Relaxed structures: SrMo6Se8

In SrMo6Se8, one Mo atom in 12 was replaced by Ti, Cr or W. All runs used one cell of 30 atoms, in which the atoms and the lattice relaxed.

SrMo6Se8 (R-3), relaxed in r2SCAN:
{"group": "R-3", "cell": {"a": 9.654, "c": 12.14}, "sites": [["Mo", "18f", 0.0132, 0.1651, 0.4091], ["Se", "6c", 0, 0, 0.245], ["Se", "18f", 0.0058, 0.3715, 0.2505], ["Sr", "3a", 0, 0, 0]]}

SrMo6Se8 (R-3), relaxed in PBEsol:
{"group": "R-3", "cell": {"a": 9.452, "c": 12.027}, "sites": [["Mo", "18f", 0.0147, 0.1695, 0.4073], ["Se", "6c", 0, 0, 0.2438], ["Se", "18f", 0.0013, 0.3686, 0.2486], ["Sr", "3a", 0, 0, 0]]}

Ti substituting for Mo in SrMo6Se8 (R-3), 1 in 12, relaxed in r2SCAN:
30
Lattice="-9.6737 0.0168 -0.0134 4.8514 -8.4131 0.135 4.8532 -2.9361 8.1143" pbc="T T T"
Sr -4.806 -8.392 0.141
Mo -5.68 -4.084 0.91
Mo -5.489 -1.44 0.941
Se -3.538 -5.577 1.037
Mo -3.308 -2.947 0.96
Se 1.844 -2.551 1.023
Se -3.094 -0.357 0.985
Se 0.056 -5.64 1.202
Se 3.142 -5.338 2.996
Se -1.818 -3.107 3.099
Mo -6.34 -2.711 3.145
Mo -3.96 -1.561 3.139
Se -1.25 -8.507 3.229
Se 4.813 -8.462 3.163
Mo -4.128 -4.22 3.18
Sr -0.144 -5.626 4.134
Ti 4.044 -6.734 4.796
Se 1.297 -2.848 5.043
Mo 6.377 -8.638 5.13
Se -3.217 -6.035 5.124
Mo 4.033 -9.785 5.154
Se 1.942 -8.203 5.179
Se -4.808 -2.823 5.154
Se 0.037 -5.746 7.056
Se -1.683 -2.616 7.135
Se -1.791 -8.82 7.21
Se 3.584 -5.853 7.155
Mo 5.566 -9.937 7.322
Mo 3.358 -8.454 7.34
Mo 5.736 -7.297 7.327

Ti substituting for Mo in SrMo6Se8 (R-3), 1 in 12, relaxed in PBEsol:
30
Lattice="-9.4322 -0.0078 -0.0009 4.709 -8.2285 0.1055 4.7143 -2.8423 8.0426" pbc="T T T"
Sr 0.003 -0.004 0.012
Mo -5.592 -4.036 0.882
Mo -3.195 -2.908 0.929
Mo -5.375 -1.374 0.919
Se 1.746 -2.471 1.035
Se 1.707 -8.563 1.117
Se -3.465 -5.496 1.06
Se 0.043 -5.524 1.178
Se 3.032 -5.221 2.948
Se -1.257 -8.294 3.15
Se 4.65 -8.271 3.068
Se -1.746 -3.064 3.051
Mo -6.228 -2.65 3.147
Mo -3.834 -1.504 3.145
Mo -4.029 -4.183 3.186
Sr -0.055 -5.536 4.085
Ti 3.963 -6.616 4.775
Mo 6.213 -8.438 5.025
Se 1.257 -2.806 5.03
Mo 3.868 -9.571 5.053
Se 1.8 -7.994 5.14
Se -3.092 -5.886 5.087
Se -4.686 -2.764 5.123
Se -0.016 -5.598 6.991
Se -1.743 -8.642 7.104
Se 3.423 -5.651 7.053
Se -1.694 -2.55 7.057
Mo 5.399 -9.732 7.249
Mo 3.192 -8.221 7.275
Mo 5.583 -7.076 7.257

Cr substituting for Mo in SrMo6Se8 (R-3), 1 in 12, relaxed in r2SCAN:
30
Lattice="-9.5671 -0.0273 -0.0223 4.7596 -8.3863 0.0399 4.7944 -2.8146 8.0877" pbc="T T T"
Sr 0.005 -0.038 0.022
Mo -5.655 -4.113 0.91
Mo -3.286 -2.931 0.92
Mo -5.46 -1.43 0.91
Se 1.693 -8.738 1.024
Se -3.522 -5.568 1.012
Se 1.78 -2.527 1.013
Se 0.025 -5.613 1.09
Se -1.78 -3.086 3.043
Se -1.28 -8.456 3.068
Se 4.7 -8.304 3.051
Se 3.092 -5.283 3.075
Mo -4.109 -4.206 3.126
Mo -6.28 -2.718 3.112
Mo -3.905 -1.53 3.125
Sr -0.027 -5.603 4.053
Mo 3.915 -9.665 4.977
Mo 6.256 -8.504 5.011
Se 1.849 -8.072 5.023
Cr 4.117 -7.057 5.021
Se -3.169 -5.963 5.032
Se -4.724 -2.784 5.11
Se 1.28 -2.767 5.053
Se 3.508 -5.691 6.998
Se -0.061 -5.649 7.014
Se -1.805 -8.733 7.106
Se -1.695 -2.51 7.068
Mo 5.449 -9.826 7.215
Mo 3.279 -8.302 7.154
Mo 5.619 -7.139 7.191

Cr substituting for Mo in SrMo6Se8 (R-3), 1 in 12, relaxed in PBEsol:
30
Lattice="-9.3819 -0.0092 -0.0118 4.6829 -8.2028 0.0291 4.6981 -2.7538 8.0042" pbc="T T T"
Sr 0.008 -0.04 0.021
Mo -5.565 -4.031 0.9
Mo -3.174 -2.87 0.876
Mo -5.36 -1.357 0.887
Se 1.713 -8.518 1.021
Se -3.439 -5.468 1.021
Se 1.713 -2.469 1.041
Se 0.021 -5.488 1.092
Se -1.251 -8.229 3.015
Se 4.62 -8.108 2.999
Se 3.009 -5.196 3.05
Se -1.701 -3.013 2.97
Mo -4.011 -4.128 3.115
Mo -6.195 -2.634 3.121
Mo -3.801 -1.465 3.109
Sr -0.036 -5.47 4.012
Mo 3.825 -9.472 4.903
Mo 6.183 -8.332 4.928
Cr 4.038 -6.854 4.933
Se 1.793 -7.873 4.989
Se -3.071 -5.794 5.001
Se 1.253 -2.743 5.028
Se -4.64 -2.713 5.082
Se -0.047 -5.515 6.929
Se 3.444 -5.524 6.895
Se -1.726 -8.534 7.007
Se -1.702 -2.471 6.98
Mo 3.185 -8.1 7.103
Mo 5.544 -6.959 7.129
Mo 5.356 -9.638 7.155

W substituting for Mo in SrMo6Se8 (R-3), 1 in 12, relaxed in r2SCAN:
30
Lattice="-9.6028 0.0157 0.0045 4.8149 -8.4237 0.0059 4.802 -2.821 8.0912" pbc="T T T"
Mo -5.65 -4.066 0.933
Mo -3.28 -2.913 0.933
Mo -5.476 -1.402 0.911
Se 1.745 -8.761 0.997
Se -3.519 -5.541 1.025
Se 1.799 -2.534 1
Se 0.037 -5.642 1.078
Se -1.265 -8.483 3.038
Se 4.783 -8.395 2.975
Se -1.792 -3.08 3.047
Se 3.08 -5.286 3.073
Mo -4.119 -4.196 3.146
Mo -6.317 -2.688 3.124
Mo -3.946 -1.536 3.123
Sr -0.004 -5.602 4.051
W 4.139 -7.029 4.948
Mo 3.963 -9.699 4.974
Mo 6.333 -8.547 4.987
Se 1.813 -8.129 5.041
Se -3.077 -5.941 5.042
Se -4.775 -2.816 5.122
Se 1.276 -2.751 5.073
Se -0.021 -5.604 7.025
Se -1.79 -8.705 7.115
Se 3.536 -5.68 7.051
Se -1.724 -2.476 7.104
Mo 5.489 -9.837 7.195
Mo 3.296 -8.32 7.168
Mo 5.666 -7.17 7.18
Sr 0.023 -11.222 8.097

W substituting for Mo in SrMo6Se8 (R-3), 1 in 12, relaxed in PBEsol:
30
Lattice="-9.4403 0.0076 0.0006 4.7267 -8.2079 0.0008 4.7218 -2.7396 8.0184" pbc="T T T"
Mo -5.587 -3.999 0.895
Mo -3.191 -2.854 0.891
Mo -5.383 -1.34 0.887
Se 1.738 -8.504 1.014
Se -3.469 -5.452 1.024
Se 1.744 -2.457 1.018
Se 0.015 -5.482 1.078
Se 4.718 -8.198 2.926
Se -1.241 -8.219 2.989
Se 2.994 -5.179 3.006
Se -1.739 -3.013 2.988
Mo -4.053 -4.124 3.125
Mo -6.247 -2.609 3.12
Mo -3.849 -1.467 3.116
Sr -0.005 -5.462 4.01
Mo 3.859 -9.477 4.901
Mo 6.257 -8.334 4.906
W 4.065 -6.817 4.891
Se 1.746 -7.915 5.026
Se -2.991 -5.757 5.023
Se 1.25 -2.723 5.035
Se -4.71 -2.733 5.086
Se -0.007 -5.47 6.943
Se -1.739 -8.489 7.009
Se 3.477 -5.48 6.982
Se -1.724 -2.44 7.006
Mo 5.391 -9.608 7.136
Mo 3.199 -8.087 7.129
Mo 5.596 -6.945 7.131
Sr 0.015 -10.934 8.015
